Relaxed structures: Mn2RhGa

One point defect at a time was put into Mn2RhGa: Ga-on-Mn antisite (next to 4 Mn and 4 Rh); Rh vacancy. The perfect cell has 32 atoms. Its lattice was held, and the atoms relaxed.

A neutral Ga-on-Mn antisite (next to 4 Mn and 4 Rh) in Mn2RhGa (F-43m), 32-atom cell, spin-polarized, not the ground state, relaxed in PBEsol:
{"group": "F-43m", "cell": {"a": 11.912}, "sites": [["Ga", "4a", 0, 0, 0], ["Ga", "4b", 0, 0, 0.5], ["Ga", "4d", 0.25, 0.25, 0.75], ["Ga", "24g", 0.0056, 0.25, 0.25], ["Mn", "4c", 0.25, 0.25, 0.25], ["Mn", "16e", 0.1255, 0.1255, 0.1255], ["Mn", "16e", 0.1278, 0.1278, 0.6278], ["Mn", "24f", 0, 0, 0.2508], ["Rh", "16e", 0.1242, 0.1242, 0.3758], ["Rh", "16e", 0.1261, 0.1261, 0.8739]]}

A neutral Rh vacancy in Mn2RhGa (F-43m), 32-atom cell, spin-polarized, not the ground state, relaxed in PBEsol (doubtful):
{"group": "F-43m", "cell": {"a": 11.912}, "sites": [["Ga", "16e", 0.1265, 0.1265, 0.3735], ["Ga", "16e", 0.1291, 0.1291, 0.8709], ["Mn", "4a", 0, 0, 0], ["Mn", "4b", 0, 0, 0.5], ["Mn", "16e", 0.1246, 0.1246, 0.1246], ["Mn", "16e", 0.1392, 0.1392, 0.6392], ["Mn", "24g", 0.0032, 0.25, 0.25], ["Rh", "4c", 0.25, 0.25, 0.25], ["Rh", "24f", 0, 0, 0.253]]}
